Relaxed structures: ZnIn2S4

In a sheet of ZnIn2S4, every In atom was replaced by Al or Sc. Each began in the structure of ZnIn2S4, and the atoms and the in-plane lattice relaxed within its symmetry.

A sheet of ZnSc2S4, unstable to distortion according to a learned potential, relaxed in PBE+D3(BJ) (VASP):
7
Lattice="-3.8191 0 0 1.9095 -3.3074 0 0 0 22.5275" pbc="T T F"
S 0 -2.205 6.643
Sc 0 0 7.704
S 0 0 10.085
Sc 0 -2.205 11.61
S -1.91 -1.102 12.813
Zn -1.91 -1.102 15.461
S 0 -2.205 15.98

A sheet of ZnSc2S4, held on the lattice of ZnIn2S4, relaxed in PBE+D3(BJ) (VASP):
7
Lattice="-3.883 0 0 1.9415 -3.3627 0 0 0 22.3951" pbc="T T F"
S 0 -2.242 6.64
Sc 0 0 7.651
S 0 0 10.021
Sc 0 -2.242 11.539
S -1.941 -1.121 12.685
Zn -1.941 -1.121 15.377
S 0 -2.242 15.788
